Relaxed structures: Hf3Zr2S3Se7

In Hf3Zr2S3Se7, one S atom in 9 (site 3 of 3) was replaced by Cl or Br. All runs used one cell of 45 atoms, in which the atoms and the lattice relaxed.

Cl substituting for S (site 3 of 3) in Hf3Zr2S3Se7 (P3m1), 1 in 9, spin-polarized, relaxed in r2SCAN+D3(BJ):
{"group": "P31m", "cell": {"a": 6.449, "c": 30.508}, "sites": [["Cl", "1a", 0, 0, 0.2514], ["Hf", "3c", 0, 0.6452, 0.2033], ["Hf", "3c", 0, "2/3", 0.5993], ["Hf", "3c", 0, 0.6667, 0.4022], ["S", "1a", 0, 0, 0.6449], ["S", "2b", "1/3", "2/3", 0.2504], ["S", "2b", "1/3", "2/3", 0.6449], ["S", "3c", 0, "1/3", 0.5535], ["Se", "1a", 0, 0, 0.0524], ["Se", "1a", 0, 0, 0.4535], ["Se", "1a", 0, 0, 0.8487], ["Se", "2b", "1/3", "2/3", 0.0525], ["Se", "2b", "1/3", "2/3", 0.4535], ["Se", "2b", "1/3", "2/3", 0.8487], ["Se", "3c", 0, 0.3245, 0.1525], ["Se", "3c", 0, 0.3333, 0.7442], ["Se", "3c", 0, 0.3334, 0.9478], ["Se", "3c", 0, 0.3335, 0.3506], ["Zr", "3c", 0, 0.6666, 0], ["Zr", "3c", 0, 0.6667, 0.7964]]}

Cl substituting for S (site 3 of 3) in Hf3Zr2S3Se7 (P3m1), 1 in 9, spin-polarized, relaxed in rVV10:
{"group": "P31m", "cell": {"a": 6.518, "c": 30.505}, "sites": [["Cl", "1a", 0, 0, 0.2525], ["Hf", "3c", 0, 0.6441, 0.2038], ["Hf", "3c", 0, "2/3", 0.5991], ["Hf", "3c", 0, 0.6667, 0.4023], ["S", "1a", 0, 0, 0.6453], ["S", "2b", "1/3", "2/3", 0.2515], ["S", "2b", "1/3", "2/3", 0.6453], ["S", "3c", 0, "1/3", 0.5527], ["Se", "1a", 0, 0, 0.0534], ["Se", "1a", 0, 0, 0.4547], ["Se", "1a", 0, 0, 0.8493], ["Se", "2b", "1/3", "2/3", 0.0536], ["Se", "2b", "1/3", "2/3", 0.4546], ["Se", "2b", "1/3", "2/3", 0.8493], ["Se", "3c", 0, 0.324, 0.1519], ["Se", "3c", 0, 0.3333, 0.7428], ["Se", "3c", 0, 0.3334, 0.947], ["Se", "3c", 0, 0.3336, 0.3497], ["Zr", "3c", 0, 0.6666, 0.0001], ["Zr", "3c", 0, 0.6667, 0.796]]}

Br substituting for S (site 3 of 3) in Hf3Zr2S3Se7 (P3m1), 1 in 9, spin-polarized, relaxed in r2SCAN+D3(BJ):
{"group": "P31m", "cell": {"a": 6.456, "c": 30.608}, "sites": [["Br", "1a", 0, 0, 0.2554], ["Hf", "3c", 0, 0.6434, 0.2014], ["Hf", "3c", 0, 0.6667, 0.6], ["Hf", "3c", 0, 0.6668, 0.4037], ["S", "1a", 0, 0, 0.6454], ["S", "2b", "1/3", "2/3", 0.2484], ["S", "2b", "1/3", "2/3", 0.6454], ["S", "3c", 0, 0.3333, 0.5544], ["Se", "1a", 0, 0, 0.0512], ["Se", "1a", 0, 0, 0.4547], ["Se", "1a", 0, 0, 0.8484], ["Se", "2b", "1/3", "2/3", 0.0514], ["Se", "2b", "1/3", "2/3", 0.4547], ["Se", "2b", "1/3", "2/3", 0.8484], ["Se", "3c", 0, 0.3227, 0.1509], ["Se", "3c", 0, 0.3333, 0.7443], ["Se", "3c", 0, 0.3334, 0.9471], ["Se", "3c", 0, 0.3342, 0.3523], ["Zr", "3c", 0, 0.6666, 0.999], ["Zr", "3c", 0, 0.6667, 0.7964]]}

Br substituting for S (site 3 of 3) in Hf3Zr2S3Se7 (P3m1), 1 in 9, spin-polarized, relaxed in rVV10:
{"group": "P31m", "cell": {"a": 6.525, "c": 30.583}, "sites": [["Br", "1a", 0, 0, 0.2567], ["Hf", "3c", 0, 0.6416, 0.202], ["Hf", "3c", 0, 0.6667, 0.5997], ["Hf", "3c", 0, 0.6669, 0.4037], ["S", "1a", 0, 0, 0.6457], ["S", "2b", "1/3", "2/3", 0.2498], ["S", "2b", "1/3", "2/3", 0.6457], ["S", "3c", 0, 0.3333, 0.5535], ["Se", "1a", 0, 0, 0.0523], ["Se", "1a", 0, 0, 0.4559], ["Se", "1a", 0, 0, 0.849], ["Se", "2b", "1/3", "2/3", 0.0526], ["Se", "2b", "1/3", "2/3", 0.4558], ["Se", "2b", "1/3", "2/3", 0.849], ["Se", "3c", 0, 0.3218, 0.1504], ["Se", "3c", 0, 0.3333, 0.7429], ["Se", "3c", 0, 0.3333, 0.9463], ["Se", "3c", 0, 0.3344, 0.3512], ["Zr", "3c", 0, 0.6665, 0.9992], ["Zr", "3c", 0, 0.6667, 0.7959]]}
